Relaxed structures: Sn2Si7C

Biaxial strain was applied to Sn2Si7C in the (0001) plane. Positive strain is tensile. Indices refer to the conventional cell of the ordered crystal (R3m). The atoms and the rest of the lattice relaxed, so that the only stress is the imposed one.

Sn2Si7C (R3m), -1.5% biaxial strain in the (0001) plane, relaxed in r2SCAN (our DFT code):
{"group": "R3m", "cell": {"a": 3.808, "c": 48.129}, "sites": [["C", "3a", 0, 0, 0.746], ["Si", "3a", 0, 0, 0.1481], ["Si", "3a", 0, 0, 0.3076], ["Si", "3a", 0, 0, 0.356], ["Si", "3a", 0, 0, 0.4979], ["Si", "3a", 0, 0, 0.547], ["Si", "3a", 0, 0, 0.7065], ["Si", "3a", 0, 0, 0.8968], ["Sn", "3a", 0, 0, 0.0937], ["Sn", "3a", 0, 0, 0.9505]]}

Sn2Si7C (R3m), -1.5% biaxial strain in the (0001) plane, relaxed in PBEsol (our DFT code):
{"group": "R3m", "cell": {"a": 3.789, "c": 48.173}, "sites": [["C", "3a", 0, 0, 0.2539], ["Si", "3a", 0, 0, 0.1034], ["Si", "3a", 0, 0, 0.2932], ["Si", "3a", 0, 0, 0.4533], ["Si", "3a", 0, 0, 0.5022], ["Si", "3a", 0, 0, 0.6438], ["Si", "3a", 0, 0, 0.692], ["Si", "3a", 0, 0, 0.8522], ["Sn", "3a", 0, 0, 0.0499], ["Sn", "3a", 0, 0, 0.9063]]}

Sn2Si7C (R3m), -1.5% biaxial strain in the (0001) plane, relaxed in HSE06 (our DFT code):
{"group": "R3m", "cell": {"a": 3.801, "c": 48.014}, "sites": [["C", "3a", 0, 0, 0.2539], ["Si", "3a", 0, 0, 0.1031], ["Si", "3a", 0, 0, 0.2935], ["Si", "3a", 0, 0, 0.453], ["Si", "3a", 0, 0, 0.5021], ["Si", "3a", 0, 0, 0.6441], ["Si", "3a", 0, 0, 0.6926], ["Si", "3a", 0, 0, 0.852], ["Sn", "3a", 0, 0, 0.0494], ["Sn", "3a", 0, 0, 0.9064]]}

Sn2Si7C (R3m), -1.5% biaxial strain in the (0001) plane, relaxed in LDA (CP2K):
{"group": "R3m", "cell": {"a": 3.755, "c": 47.586}, "sites": [["C", "3a", 0, 0, 0.2539], ["Si", "3a", 0, 0, 0.1031], ["Si", "3a", 0, 0, 0.2933], ["Si", "3a", 0, 0, 0.4531], ["Si", "3a", 0, 0, 0.5022], ["Si", "3a", 0, 0, 0.644], ["Si", "3a", 0, 0, 0.6924], ["Si", "3a", 0, 0, 0.8522], ["Sn", "3a", 0, 0, 0.0496], ["Sn", "3a", 0, 0, 0.9061]]}

Sn2Si7C (R3m), -0.75% biaxial strain in the (0001) plane, relaxed in r2SCAN (our DFT code):
{"group": "R3m", "cell": {"a": 3.837, "c": 47.952}, "sites": [["C", "3a", 0, 0, 0.254], ["Si", "3a", 0, 0, 0.1032], ["Si", "3a", 0, 0, 0.2936], ["Si", "3a", 0, 0, 0.4529], ["Si", "3a", 0, 0, 0.5021], ["Si", "3a", 0, 0, 0.644], ["Si", "3a", 0, 0, 0.6926], ["Si", "3a", 0, 0, 0.8518], ["Sn", "3a", 0, 0, 0.0493], ["Sn", "3a", 0, 0, 0.9064]]}

Sn2Si7C (R3m), -0.75% biaxial strain in the (0001) plane, relaxed in PBEsol (our DFT code):
{"group": "R3m", "cell": {"a": 3.818, "c": 47.971}, "sites": [["C", "3a", 0, 0, 0.7462], ["Si", "3a", 0, 0, 0.148], ["Si", "3a", 0, 0, 0.3078], ["Si", "3a", 0, 0, 0.3563], ["Si", "3a", 0, 0, 0.4977], ["Si", "3a", 0, 0, 0.5468], ["Si", "3a", 0, 0, 0.7067], ["Si", "3a", 0, 0, 0.8966], ["Sn", "3a", 0, 0, 0.0936], ["Sn", "3a", 0, 0, 0.9503]]}

Sn2Si7C (R3m), -0.75% biaxial strain in the (0001) plane, relaxed in HSE06 (our DFT code):
{"group": "R3m", "cell": {"a": 3.83, "c": 47.852}, "sites": [["C", "3a", 0, 0, 0.7461], ["Si", "3a", 0, 0, 0.1481], ["Si", "3a", 0, 0, 0.3072], ["Si", "3a", 0, 0, 0.3559], ["Si", "3a", 0, 0, 0.4979], ["Si", "3a", 0, 0, 0.5472], ["Si", "3a", 0, 0, 0.7064], ["Si", "3a", 0, 0, 0.8969], ["Sn", "3a", 0, 0, 0.0935], ["Sn", "3a", 0, 0, 0.9508]]}

Sn2Si7C (R3m), -0.75% biaxial strain in the (0001) plane, relaxed in LDA (CP2K):
{"group": "R3m", "cell": {"a": 3.783, "c": 47.384}, "sites": [["C", "3a", 0, 0, 0.2539], ["Si", "3a", 0, 0, 0.1031], ["Si", "3a", 0, 0, 0.2935], ["Si", "3a", 0, 0, 0.453], ["Si", "3a", 0, 0, 0.5022], ["Si", "3a", 0, 0, 0.644], ["Si", "3a", 0, 0, 0.6927], ["Si", "3a", 0, 0, 0.8521], ["Sn", "3a", 0, 0, 0.0493], ["Sn", "3a", 0, 0, 0.9062]]}

Sn2Si7C (R3m), +0.75% biaxial strain in the (0001) plane, relaxed in r2SCAN (our DFT code):
{"group": "R3m", "cell": {"a": 3.895, "c": 47.65}, "sites": [["C", "3a", 0, 0, 0.254], ["Si", "3a", 0, 0, 0.1033], ["Si", "3a", 0, 0, 0.2938], ["Si", "3a", 0, 0, 0.4526], ["Si", "3a", 0, 0, 0.5022], ["Si", "3a", 0, 0, 0.644], ["Si", "3a", 0, 0, 0.693], ["Si", "3a", 0, 0, 0.8515], ["Sn", "3a", 0, 0, 0.0489], ["Sn", "3a", 0, 0, 0.9065]]}

Sn2Si7C (R3m), +0.75% biaxial strain in the (0001) plane, relaxed in PBEsol (our DFT code):
{"group": "R3m", "cell": {"a": 3.875, "c": 47.588}, "sites": [["C", "3a", 0, 0, 0.2537], ["Si", "3a", 0, 0, 0.1035], ["Si", "3a", 0, 0, 0.2935], ["Si", "3a", 0, 0, 0.4529], ["Si", "3a", 0, 0, 0.5024], ["Si", "3a", 0, 0, 0.6437], ["Si", "3a", 0, 0, 0.6926], ["Si", "3a", 0, 0, 0.8518], ["Sn", "3a", 0, 0, 0.0493], ["Sn", "3a", 0, 0, 0.9066]]}

Sn2Si7C (R3m), +0.75% biaxial strain in the (0001) plane, relaxed in HSE06 (our DFT code):
{"group": "R3m", "cell": {"a": 3.888, "c": 47.558}, "sites": [["C", "3a", 0, 0, 0.7461], ["Si", "3a", 0, 0, 0.1484], ["Si", "3a", 0, 0, 0.3069], ["Si", "3a", 0, 0, 0.356], ["Si", "3a", 0, 0, 0.4978], ["Si", "3a", 0, 0, 0.5474], ["Si", "3a", 0, 0, 0.7062], ["Si", "3a", 0, 0, 0.8968], ["Sn", "3a", 0, 0, 0.0934], ["Sn", "3a", 0, 0, 0.9511]]}

Sn2Si7C (R3m), +0.75% biaxial strain in the (0001) plane, relaxed in LDA (CP2K):
{"group": "R3m", "cell": {"a": 3.84, "c": 47.034}, "sites": [["C", "3a", 0, 0, 0.2538], ["Si", "3a", 0, 0, 0.1032], ["Si", "3a", 0, 0, 0.2938], ["Si", "3a", 0, 0, 0.4527], ["Si", "3a", 0, 0, 0.5023], ["Si", "3a", 0, 0, 0.644], ["Si", "3a", 0, 0, 0.6931], ["Si", "3a", 0, 0, 0.8518], ["Sn", "3a", 0, 0, 0.0489], ["Sn", "3a", 0, 0, 0.9063]]}

Sn2Si7C (R3m), +1.5% biaxial strain in the (0001) plane, relaxed in r2SCAN (our DFT code):
{"group": "R3m", "cell": {"a": 3.924, "c": 47.512}, "sites": [["C", "3a", 0, 0, 0.746], ["Si", "3a", 0, 0, 0.1486], ["Si", "3a", 0, 0, 0.3068], ["Si", "3a", 0, 0, 0.356], ["Si", "3a", 0, 0, 0.4977], ["Si", "3a", 0, 0, 0.5475], ["Si", "3a", 0, 0, 0.7061], ["Si", "3a", 0, 0, 0.8966], ["Sn", "3a", 0, 0, 0.0934], ["Sn", "3a", 0, 0, 0.9512]]}

Sn2Si7C (R3m), +1.5% biaxial strain in the (0001) plane, relaxed in PBEsol (our DFT code):
{"group": "R3m", "cell": {"a": 3.904, "c": 47.428}, "sites": [["C", "3a", 0, 0, 0.2537], ["Si", "3a", 0, 0, 0.1036], ["Si", "3a", 0, 0, 0.2937], ["Si", "3a", 0, 0, 0.4527], ["Si", "3a", 0, 0, 0.5025], ["Si", "3a", 0, 0, 0.6437], ["Si", "3a", 0, 0, 0.6928], ["Si", "3a", 0, 0, 0.8516], ["Sn", "3a", 0, 0, 0.0491], ["Sn", "3a", 0, 0, 0.9067]]}

Sn2Si7C (R3m), +1.5% biaxial strain in the (0001) plane, relaxed in HSE06 (our DFT code):
{"group": "R3m", "cell": {"a": 3.917, "c": 47.421}, "sites": [["C", "3a", 0, 0, 0.7461], ["Si", "3a", 0, 0, 0.1485], ["Si", "3a", 0, 0, 0.3067], ["Si", "3a", 0, 0, 0.356], ["Si", "3a", 0, 0, 0.4977], ["Si", "3a", 0, 0, 0.5475], ["Si", "3a", 0, 0, 0.7061], ["Si", "3a", 0, 0, 0.8967], ["Sn", "3a", 0, 0, 0.0934], ["Sn", "3a", 0, 0, 0.9513]]}

Sn2Si7C (R3m), +1.5% biaxial strain in the (0001) plane, relaxed in LDA (CP2K):
{"group": "R3m", "cell": {"a": 3.869, "c": 46.886}, "sites": [["C", "3a", 0, 0, 0.7462], ["Si", "3a", 0, 0, 0.1484], ["Si", "3a", 0, 0, 0.3067], ["Si", "3a", 0, 0, 0.356], ["Si", "3a", 0, 0, 0.4976], ["Si", "3a", 0, 0, 0.5475], ["Si", "3a", 0, 0, 0.7061], ["Si", "3a", 0, 0, 0.8968], ["Sn", "3a", 0, 0, 0.0936], ["Sn", "3a", 0, 0, 0.9512]]}

Sn2Si7C (R3m), +1.5% biaxial strain in the (0001) plane, other dimensions held, relaxed in r2SCAN (our DFT code):
{"group": "R3m", "cell": {"a": 3.924, "c": 47.795}, "sites": [["C", "3a", 0, 0, 0.7459], ["Si", "3a", 0, 0, 0.1485], ["Si", "3a", 0, 0, 0.3069], ["Si", "3a", 0, 0, 0.356], ["Si", "3a", 0, 0, 0.4978], ["Si", "3a", 0, 0, 0.5474], ["Si", "3a", 0, 0, 0.7061], ["Si", "3a", 0, 0, 0.8967], ["Sn", "3a", 0, 0, 0.0934], ["Sn", "3a", 0, 0, 0.9512]]}

Sn2Si7C (R3m), +1.5% biaxial strain in the (0001) plane, other dimensions held, relaxed in PBEsol (our DFT code):
{"group": "R3m", "cell": {"a": 3.904, "c": 47.766}, "sites": [["C", "3a", 0, 0, 0.2538], ["Si", "3a", 0, 0, 0.1035], ["Si", "3a", 0, 0, 0.2936], ["Si", "3a", 0, 0, 0.4528], ["Si", "3a", 0, 0, 0.5024], ["Si", "3a", 0, 0, 0.6437], ["Si", "3a", 0, 0, 0.6927], ["Si", "3a", 0, 0, 0.8517], ["Sn", "3a", 0, 0, 0.0491], ["Sn", "3a", 0, 0, 0.9067]]}

Sn2Si7C (R3m), +1.5% biaxial strain in the (0001) plane, other dimensions held, relaxed in HSE06 (our DFT code):
{"group": "R3m", "cell": {"a": 3.917, "c": 47.7}, "sites": [["C", "3a", 0, 0, 0.746], ["Si", "3a", 0, 0, 0.1484], ["Si", "3a", 0, 0, 0.3068], ["Si", "3a", 0, 0, 0.356], ["Si", "3a", 0, 0, 0.4978], ["Si", "3a", 0, 0, 0.5475], ["Si", "3a", 0, 0, 0.7061], ["Si", "3a", 0, 0, 0.8968], ["Sn", "3a", 0, 0, 0.0934], ["Sn", "3a", 0, 0, 0.9513]]}

Sn2Si7C (R3m), +1.5% biaxial strain in the (0001) plane, other dimensions held, relaxed in LDA (CP2K):
{"group": "R3m", "cell": {"a": 3.869, "c": 47.198}, "sites": [["C", "3a", 0, 0, 0.746], ["Si", "3a", 0, 0, 0.1483], ["Si", "3a", 0, 0, 0.3068], ["Si", "3a", 0, 0, 0.356], ["Si", "3a", 0, 0, 0.4977], ["Si", "3a", 0, 0, 0.5474], ["Si", "3a", 0, 0, 0.7061], ["Si", "3a", 0, 0, 0.8968], ["Sn", "3a", 0, 0, 0.0936], ["Sn", "3a", 0, 0, 0.9512]]}
